Relaxed structures: AgCu2AuSn2

In AgCu2AuSn2, one Ag atom in 6 was replaced by Mg or Hg. All runs used one cell of 36 atoms, in which the atoms and the lattice relaxed.

AgCu2AuSn2 (C2/c), relaxed in PBEsol:
{"group": "C2/c", "cell": {"a": 5.795, "b": 12.693, "c": 5.794, "beta": 90.17}, "sites": [["Ag", "4e", 0, 0.1185, 0.75], ["Au", "4e", 0, 0.3804, 0.75], ["Cu", "4c", 0.25, 0.25, 0], ["Cu", "4d", 0.25, 0.25, 0.5], ["Sn", "4e", 0, 0.0986, 0.25], ["Sn", "4e", 0, 0.4027, 0.25]]}

Mg substituting for Ag in AgCu2AuSn2 (C2/c), 1 in 6, relaxed in PBEsol:
36
Lattice="5.8254 0 -5.8583 -2.912 -6.2921 -5.8576 -2.912 6.2921 -5.8576" pbc="T T T"
Sn 0.002 -1.252 -13.193
Ag 0.016 1.511 -13.16
Cu 1.439 -3.173 -11.726
Cu -1.427 3.167 -11.672
Cu 1.469 3.152 -11.696
Au 0.001 -4.769 -10.251
Ag 0.001 -1.507 -10.251
Sn 2.914 -1.259 -10.258
Sn 0.001 1.24 -10.251
Au 2.907 1.495 -10.255
Ag 2.924 4.826 -10.253
Sn 0.001 5.076 -10.251
Sn 2.915 -5.003 -10.174
Sn -2.912 -1.259 -10.244
Au -2.906 1.495 -10.248
Cu -1.437 -3.173 -8.776
Cu 1.466 -3.125 -8.768
Cu -4.337 3.144 -8.763
Cu 4.353 3.119 -8.799
Cu -1.468 3.152 -8.807
Cu 1.428 3.167 -8.831
Sn 0.081 -5.032 -7.312
Mg -2.912 -4.79 -7.322
Au -2.912 -1.577 -7.322
Au 2.922 -1.494 -7.314
Sn -0.001 -1.252 -7.31
Sn -2.912 1.186 -7.322
Sn 2.833 1.26 -7.333
Ag -0.014 1.511 -7.342
Au -0.009 4.798 -7.331
Sn -2.912 4.987 -7.322
Cu -1.487 3.144 -5.881
Cu 1.448 3.167 -5.877
Cu -1.44 -3.173 -5.846
Sn -0.002 1.289 -4.471
Ag -0.01 -1.466 -4.392

Hg substituting for Ag in AgCu2AuSn2 (C2/c), 1 in 6, relaxed in PBEsol:
36
Lattice="5.8212 0 -5.8676 -2.9053 -6.3087 -5.8623 -2.9053 6.3087 -5.8623" pbc="T T T"
Sn 0.004 -1.256 -13.213
Ag 0.055 1.505 -13.147
Cu 1.47 -3.161 -11.804
Cu -1.399 3.168 -11.679
Cu 1.404 3.164 -11.629
Au 0.006 -4.711 -10.262
Ag 0.006 -1.577 -10.262
Sn 2.882 -1.22 -10.277
Sn 0.006 1.18 -10.262
Au -2.929 1.537 -10.271
Au 2.941 1.537 -10.253
Ag 2.941 4.801 -10.26
Sn 0.006 5.152 -10.262
Sn 2.882 -5.071 -10.18
Sn -2.87 -1.22 -10.247
Cu 4.294 -3.146 -8.854
Cu -1.392 3.164 -8.895
Cu -4.304 -3.155 -8.789
Cu 1.412 3.168 -8.846
Cu -1.458 -3.161 -8.72
Cu 1.486 -3.145 -8.74
Sn 2.819 1.243 -7.354
Ag -0.043 1.505 -7.378
Au -0.015 4.814 -7.353
Sn 0.099 -5.065 -7.308
Hg -2.904 -4.936 -7.328
Au 2.932 -1.495 -7.309
Au -2.904 -1.448 -7.328
Sn 0.008 -1.256 -7.312
Sn -2.904 1.298 -7.328
Sn -2.904 4.885 -7.328
Cu -1.505 -3.155 -5.868
Cu 1.432 3.164 -5.922
Cu -1.376 3.162 -5.808
Sn 0.036 1.238 -4.482
Ag -0.023 -1.508 -4.402
